Relaxed structures: TiSi3O8

Biaxial strain was applied to TiSi3O8 in the (001) plane. Positive strain is tensile. Indices refer to the conventional cell of the ordered crystal (P2/m). The atoms and the rest of the lattice relaxed, so that the only stress is the imposed one.

TiSi3O8 (P2/m), relaxed in revTPSS (VASP):
{"group": "P2/m", "cell": {"a": 4.306, "b": 2.744, "c": 8.703, "beta": 90.04}, "sites": [["O", "2m", 0.3065, 0, 0.8562], ["O", "2m", 0.311, 0, 0.3293], ["O", "2n", 0.1899, 0.5, 0.0938], ["O", "2n", 0.2194, 0.5, 0.6088], ["Si", "1a", 0, 0, 0], ["Si", "2n", 0.4964, 0.5, 0.2368], ["Ti", "1c", 0, 0, 0.5]]}

TiSi3O8 (P2/m), relaxed in optB88-vdW (SIESTA):
{"group": "P2/m", "cell": {"a": 4.325, "b": 2.765, "c": 8.726, "beta": 90.09}, "sites": [["O", "2m", 0.3067, 0, 0.8554], ["O", "2m", 0.3119, 0, 0.3308], ["O", "2n", 0.1895, 0.5, 0.0941], ["O", "2n", 0.2157, 0.5, 0.6072], ["Si", "1a", 0, 0, 0], ["Si", "2n", 0.4968, 0.5, 0.2378], ["Ti", "1c", 0, 0, 0.5]]}

TiSi3O8 (P2/m), +0.5% biaxial strain in the (001) plane, relaxed in r2SCAN (VASP):
{"group": "P2/m", "cell": {"a": 4.307, "b": 2.746, "c": 8.609, "beta": 90.15}, "sites": [["O", "2m", 0.3073, 0, 0.8568], ["O", "2m", 0.3152, 0, 0.331], ["O", "2n", 0.1888, 0.5, 0.0949], ["O", "2n", 0.2149, 0.5, 0.6092], ["Si", "1a", 0, 0, 0], ["Si", "2n", 0.4973, 0.5, 0.2372], ["Ti", "1c", 0, 0, 0.5]]}

TiSi3O8 (P2/m), +0.5% biaxial strain in the (001) plane, relaxed in PBEsol (Quantum ESPRESSO):
{"group": "P2/m", "cell": {"a": 4.316, "b": 2.745, "c": 8.625, "beta": 90.11}, "sites": [["O", "2m", 0.3078, 0, 0.8566], ["O", "2m", 0.3145, 0, 0.3316], ["O", "2n", 0.1883, 0.5, 0.0951], ["O", "2n", 0.2142, 0.5, 0.6085], ["Si", "1a", 0, 0, 0], ["Si", "2n", 0.4972, 0.5, 0.2377], ["Ti", "1c", 0, 0, 0.5]]}

TiSi3O8 (P2/m), +0.5% biaxial strain in the (001) plane, relaxed in revTPSS (VASP):
{"group": "P2/m", "cell": {"a": 4.328, "b": 2.758, "c": 8.66, "beta": 90.07}, "sites": [["O", "2m", 0.308, 0, 0.8572], ["O", "2m", 0.3136, 0, 0.3303], ["O", "2n", 0.1881, 0.5, 0.0949], ["O", "2n", 0.2171, 0.5, 0.6096], ["Si", "1a", 0, 0, 0], ["Si", "2n", 0.4967, 0.5, 0.2368], ["Ti", "1c", 0, 0, 0.5]]}

TiSi3O8 (P2/m), +0.5% biaxial strain in the (001) plane, relaxed in optB88-vdW (SIESTA):
{"group": "P2/m", "cell": {"a": 4.347, "b": 2.779, "c": 8.682, "beta": 90.12}, "sites": [["O", "2m", 0.3083, 0, 0.8565], ["O", "2m", 0.3147, 0, 0.332], ["O", "2n", 0.1876, 0.5, 0.0952], ["O", "2n", 0.2132, 0.5, 0.6081], ["Si", "1a", 0, 0, 0], ["Si", "2n", 0.4971, 0.5, 0.2379], ["Ti", "1c", 0, 0, 0.5]]}

TiSi3O8 (P2/m), +1% biaxial strain in the (001) plane, relaxed in r2SCAN (VASP):
{"group": "P2/m", "cell": {"a": 4.328, "b": 2.759, "c": 8.569, "beta": 90.18}, "sites": [["O", "2m", 0.3084, 0, 0.8576], ["O", "2m", 0.3175, 0, 0.3319], ["O", "2n", 0.1874, 0.5, 0.0957], ["O", "2n", 0.213, 0.5, 0.6098], ["Si", "1a", 0, 0, 0], ["Si", "2n", 0.4976, 0.5, 0.2374], ["Ti", "1c", 0, 0, 0.5]]}

TiSi3O8 (P2/m), +1% biaxial strain in the (001) plane, relaxed in PBEsol (Quantum ESPRESSO):
{"group": "P2/m", "cell": {"a": 4.338, "b": 2.758, "c": 8.583, "beta": 90.14}, "sites": [["O", "2m", 0.309, 0, 0.8574], ["O", "2m", 0.3169, 0, 0.3326], ["O", "2n", 0.1869, 0.5, 0.096], ["O", "2n", 0.2122, 0.5, 0.6092], ["Si", "1a", 0, 0, 0], ["Si", "2n", 0.4975, 0.5, 0.2378], ["Ti", "1c", 0, 0, 0.5]]}

TiSi3O8 (P2/m), +1% biaxial strain in the (001) plane, relaxed in revTPSS (VASP):
{"group": "P2/m", "cell": {"a": 4.349, "b": 2.771, "c": 8.618, "beta": 90.11}, "sites": [["O", "2m", 0.3092, 0, 0.858], ["O", "2m", 0.3161, 0, 0.3313], ["O", "2n", 0.1867, 0.5, 0.0958], ["O", "2n", 0.2149, 0.5, 0.6103], ["Si", "1a", 0, 0, 0], ["Si", "2n", 0.4971, 0.5, 0.2369], ["Ti", "1c", 0, 0, 0.5]]}

TiSi3O8 (P2/m), +1% biaxial strain in the (001) plane, relaxed in optB88-vdW (SIESTA):
{"group": "P2/m", "cell": {"a": 4.368, "b": 2.793, "c": 8.639, "beta": 90.16}, "sites": [["O", "2m", 0.3096, 0, 0.8574], ["O", "2m", 0.3172, 0, 0.333], ["O", "2n", 0.1861, 0.5, 0.0962], ["O", "2n", 0.2109, 0.5, 0.6088], ["Si", "1a", 0, 0, 0], ["Si", "2n", 0.4975, 0.5, 0.238], ["Ti", "1c", 0, 0, 0.5]]}

TiSi3O8 (P2/m), +1.5% biaxial strain in the (001) plane, relaxed in r2SCAN (VASP):
{"group": "P2/m", "cell": {"a": 4.349, "b": 2.773, "c": 8.53, "beta": 90.22}, "sites": [["O", "2m", 0.3093, 0, 0.8582], ["O", "2m", 0.3196, 0, 0.3328], ["O", "2n", 0.1863, 0.5, 0.0965], ["O", "2n", 0.2113, 0.5, 0.6103], ["Si", "1a", 0, 0, 0], ["Si", "2n", 0.4979, 0.5, 0.2375], ["Ti", "1c", 0, 0, 0.5]]}

TiSi3O8 (P2/m), +1.5% biaxial strain in the (001) plane, relaxed in PBEsol (Quantum ESPRESSO):
{"group": "P2/m", "cell": {"a": 4.359, "b": 2.772, "c": 8.542, "beta": 90.17}, "sites": [["O", "2m", 0.31, 0, 0.8581], ["O", "2m", 0.3191, 0, 0.3335], ["O", "2n", 0.1856, 0.5, 0.0968], ["O", "2n", 0.2103, 0.5, 0.6098], ["Si", "1a", 0, 0, 0], ["Si", "2n", 0.4978, 0.5, 0.2379], ["Ti", "1c", 0, 0, 0.5]]}

TiSi3O8 (P2/m), +1.5% biaxial strain in the (001) plane, relaxed in revTPSS (VASP):
{"group": "P2/m", "cell": {"a": 4.371, "b": 2.785, "c": 8.577, "beta": 90.14}, "sites": [["O", "2m", 0.3102, 0, 0.8587], ["O", "2m", 0.3185, 0, 0.3323], ["O", "2n", 0.1854, 0.5, 0.0966], ["O", "2n", 0.213, 0.5, 0.6109], ["Si", "1a", 0, 0, 0], ["Si", "2n", 0.4974, 0.5, 0.237], ["Ti", "1c", 0, 0, 0.5]]}

TiSi3O8 (P2/m), +1.5% biaxial strain in the (001) plane, relaxed in optB88-vdW (SIESTA):
{"group": "P2/m", "cell": {"a": 4.39, "b": 2.806, "c": 8.597, "beta": 90.19}, "sites": [["O", "2m", 0.3108, 0, 0.8582], ["O", "2m", 0.3196, 0, 0.3341], ["O", "2n", 0.1847, 0.5, 0.0971], ["O", "2n", 0.2089, 0.5, 0.6095], ["Si", "1a", 0, 0, 0], ["Si", "2n", 0.4978, 0.5, 0.2381], ["Ti", "1c", 0, 0, 0.5]]}

TiSi3O8 (P2/m), +1.5% biaxial strain in the (001) plane, other dimensions held, relaxed in r2SCAN (VASP):
{"group": "P2/m", "cell": {"a": 4.349, "b": 2.773, "c": 8.651, "beta": 90.11}, "sites": [["O", "2m", 0.3078, 0, 0.8568], ["O", "2m", 0.3177, 0, 0.3311], ["O", "2n", 0.1879, 0.5, 0.0949], ["O", "2n", 0.2126, 0.5, 0.6091], ["Si", "1a", 0, 0, 0], ["Si", "2n", 0.4976, 0.5, 0.2373], ["Ti", "1c", 0, 0, 0.5]]}

TiSi3O8 (P2/m), +1.5% biaxial strain in the (001) plane, other dimensions held, relaxed in PBEsol (Quantum ESPRESSO):
{"group": "P2/m", "cell": {"a": 4.359, "b": 2.772, "c": 8.668, "beta": 90.07}, "sites": [["O", "2m", 0.3084, 0, 0.8565], ["O", "2m", 0.3169, 0, 0.3317], ["O", "2n", 0.1874, 0.5, 0.0951], ["O", "2n", 0.2119, 0.5, 0.6084], ["Si", "1a", 0, 0, 0], ["Si", "2n", 0.4976, 0.5, 0.2378], ["Ti", "1c", 0, 0, 0.5]]}

TiSi3O8 (P2/m), +1.5% biaxial strain in the (001) plane, other dimensions held, relaxed in revTPSS (VASP):
{"group": "P2/m", "cell": {"a": 4.371, "b": 2.785, "c": 8.703, "beta": 90.04}, "sites": [["O", "2m", 0.3086, 0, 0.8571], ["O", "2m", 0.3162, 0, 0.3305], ["O", "2n", 0.1873, 0.5, 0.0948], ["O", "2n", 0.2147, 0.5, 0.6095], ["Si", "1a", 0, 0, 0], ["Si", "2n", 0.4971, 0.5, 0.2369], ["Ti", "1c", 0, 0, 0.5]]}

TiSi3O8 (P2/m), +1.5% biaxial strain in the (001) plane, other dimensions held, relaxed in optB88-vdW (SIESTA):
{"group": "P2/m", "cell": {"a": 4.39, "b": 2.806, "c": 8.726, "beta": 90.09}, "sites": [["O", "2m", 0.3088, 0, 0.8565], ["O", "2m", 0.3171, 0, 0.3322], ["O", "2n", 0.1869, 0.5, 0.0952], ["O", "2n", 0.2108, 0.5, 0.6079], ["Si", "1a", 0, 0, 0], ["Si", "2n", 0.4975, 0.5, 0.238], ["Ti", "1c", 0, 0, 0.5]]}
